Relaxed structures: Si2CGe

A uniaxial stress strained Si2CGe along [110]. Positive strain is tensile. Indices refer to the conventional cell of the ordered crystal (P-4m2). The atoms and the rest of the lattice relaxed, so that the only stress is the imposed one.

Si2CGe (P-4m2), relaxed in PBE (CP2K):
{"group": "P-4m2", "cell": {"a": 3.511, "c": 10.01}, "sites": [["C", "2g", 0, 0.5, 0.5957], ["Ge", "2g", 0, 0.5, 0.1501], ["Si", "1a", 0, 0, 0], ["Si", "1d", 0, 0, 0.5], ["Si", "2f", 0.5, 0.5, 0.3027]]}

Si2CGe (P-4m2), -1% uniaxial strain along [110], relaxed in r2SCAN (VASP):
{"group": "C222", "cell": {"a": 4.878, "b": 4.937, "c": 9.968}, "sites": [["C", "4k", 0.25, 0.25, 0.5968], ["Ge", "4k", 0.25, 0.25, 0.1493], ["Si", "2a", 0, 0, 0], ["Si", "2d", 0, 0, 0.5], ["Si", "4j", 0, 0.5, 0.3008]]}

Si2CGe (P-4m2), -1% uniaxial strain along [110], relaxed in PBEsol (Quantum ESPRESSO):
{"group": "C222", "cell": {"a": 4.864, "b": 4.923, "c": 9.952}, "sites": [["C", "4k", 0.25, 0.25, 0.5961], ["Ge", "4k", 0.25, 0.25, 0.1503], ["Si", "2a", 0, 0, 0], ["Si", "2d", 0, 0, 0.5], ["Si", "4j", 0, 0.5, 0.3038]]}

Si2CGe (P-4m2), -1% uniaxial strain along [110], relaxed in LAK (VASP):
{"group": "C222", "cell": {"a": 4.916, "b": 4.977, "c": 10.096}, "sites": [["C", "4k", 0.25, 0.25, 0.5969], ["Ge", "4k", 0.25, 0.25, 0.1492], ["Si", "2a", 0, 0, 0], ["Si", "2d", 0, 0, 0.5], ["Si", "4j", 0, 0.5, 0.3005]]}

Si2CGe (P-4m2), -1% uniaxial strain along [110], relaxed in PBE (CP2K):
{"group": "C222", "cell": {"a": 4.916, "b": 4.975, "c": 10.045}, "sites": [["C", "4k", 0.25, 0.25, 0.596], ["Ge", "4k", 0.25, 0.25, 0.15], ["Si", "2a", 0, 0, 0], ["Si", "2d", 0, 0, 0.5], ["Si", "4j", 0, 0.5, 0.3026]]}

Si2CGe (P-4m2), +1% uniaxial strain along [110], relaxed in r2SCAN (VASP):
{"group": "C222", "cell": {"a": 4.917, "b": 4.976, "c": 9.908}, "sites": [["C", "4k", 0.25, 0.25, 0.4037], ["Ge", "4k", 0.25, 0.25, 0.8505], ["Si", "2a", 0, 0, 0], ["Si", "2d", 0, 0, 0.5], ["Si", "4j", 0, 0.5, 0.301]]}

Si2CGe (P-4m2), +1% uniaxial strain along [110], relaxed in PBEsol (Quantum ESPRESSO):
{"group": "C222", "cell": {"a": 4.905, "b": 4.962, "c": 9.875}, "sites": [["C", "4k", 0.25, 0.25, 0.4047], ["Ge", "4k", 0.25, 0.25, 0.8494], ["Si", "2a", 0, 0, 0], ["Si", "2d", 0, 0, 0.5], ["Si", "4j", 0, 0.5, 0.3042]]}

Si2CGe (P-4m2), +1% uniaxial strain along [110], relaxed in LAK (VASP):
{"group": "C222", "cell": {"a": 4.958, "b": 5.015, "c": 10.044}, "sites": [["C", "4k", 0.25, 0.25, 0.4034], ["Ge", "4k", 0.25, 0.25, 0.8508], ["Si", "2a", 0, 0, 0], ["Si", "2d", 0, 0, 0.5], ["Si", "4j", 0, 0.5, 0.3006]]}

Si2CGe (P-4m2), +1% uniaxial strain along [110], relaxed in PBE (CP2K):
{"group": "C222", "cell": {"a": 4.956, "b": 5.015, "c": 9.98}, "sites": [["C", "4k", 0.25, 0.25, 0.4046], ["Ge", "4k", 0.25, 0.25, 0.8498], ["Si", "2a", 0, 0, 0], ["Si", "2d", 0, 0, 0.5], ["Si", "4j", 0, 0.5, 0.3029]]}

Si2CGe (P-4m2), +2% uniaxial strain along [110], relaxed in r2SCAN (VASP):
{"group": "C222", "cell": {"a": 4.909, "b": 5.026, "c": 9.88}, "sites": [["C", "4k", 0.25, 0.25, 0.4039], ["Ge", "4k", 0.25, 0.25, 0.8505], ["Si", "2a", 0, 0, 0], ["Si", "2d", 0, 0, 0.5], ["Si", "4j", 0, 0.5, 0.3012]]}

Si2CGe (P-4m2), +2% uniaxial strain along [110], relaxed in PBEsol (Quantum ESPRESSO):
{"group": "C222", "cell": {"a": 4.896, "b": 5.012, "c": 9.839}, "sites": [["C", "4k", 0.25, 0.25, 0.4051], ["Ge", "4k", 0.25, 0.25, 0.8492], ["Si", "2a", 0, 0, 0], ["Si", "2d", 0, 0, 0.5], ["Si", "4j", 0, 0.5, 0.3045]]}

Si2CGe (P-4m2), +2% uniaxial strain along [110], relaxed in LAK (VASP):
{"group": "C222", "cell": {"a": 4.95, "b": 5.065, "c": 10.019}, "sites": [["C", "4k", 0.25, 0.25, 0.4035], ["Ge", "4k", 0.25, 0.25, 0.8507], ["Si", "2a", 0, 0, 0], ["Si", "2d", 0, 0, 0.5], ["Si", "4j", 0, 0.5, 0.3006]]}

Si2CGe (P-4m2), +2% uniaxial strain along [110], relaxed in PBE (CP2K):
{"group": "C222", "cell": {"a": 4.946, "b": 5.065, "c": 9.952}, "sites": [["C", "4k", 0.25, 0.25, 0.4048], ["Ge", "4k", 0.25, 0.25, 0.8497], ["Si", "2a", 0, 0, 0], ["Si", "2d", 0, 0, 0.5], ["Si", "4j", 0, 0.5, 0.3031]]}

Si2CGe (P-4m2), +2% uniaxial strain along [110], other dimensions held, relaxed in r2SCAN (VASP):
{"group": "C222", "cell": {"a": 4.927, "b": 5.026, "c": 9.936}, "sites": [["C", "4k", 0.25, 0.25, 0.4037], ["Ge", "4k", 0.25, 0.25, 0.8507], ["Si", "2a", 0, 0, 0], ["Si", "2d", 0, 0, 0.5], ["Si", "4j", 0, 0.5, 0.3007]]}

Si2CGe (P-4m2), +2% uniaxial strain along [110], other dimensions held, relaxed in PBEsol (Quantum ESPRESSO):
{"group": "C222", "cell": {"a": 4.913, "b": 5.012, "c": 9.913}, "sites": [["C", "4k", 0.25, 0.25, 0.4047], ["Ge", "4k", 0.25, 0.25, 0.8495], ["Si", "2a", 0, 0, 0], ["Si", "2d", 0, 0, 0.5], ["Si", "4j", 0, 0.5, 0.3039]]}

Si2CGe (P-4m2), +2% uniaxial strain along [110], other dimensions held, relaxed in LAK (VASP):
{"group": "C222", "cell": {"a": 4.966, "b": 5.065, "c": 10.07}, "sites": [["C", "4k", 0.25, 0.25, 0.4033], ["Ge", "4k", 0.25, 0.25, 0.8509], ["Si", "2a", 0, 0, 0], ["Si", "2d", 0, 0, 0.5], ["Si", "4j", 0, 0.5, 0.3002]]}

Si2CGe (P-4m2), +2% uniaxial strain along [110], other dimensions held, relaxed in PBE (CP2K):
{"group": "C222", "cell": {"a": 4.966, "b": 5.065, "c": 10.01}, "sites": [["C", "4k", 0.25, 0.25, 0.4046], ["Ge", "4k", 0.25, 0.25, 0.8499], ["Si", "2a", 0, 0, 0], ["Si", "2d", 0, 0, 0.5], ["Si", "4j", 0, 0.5, 0.3026]]}
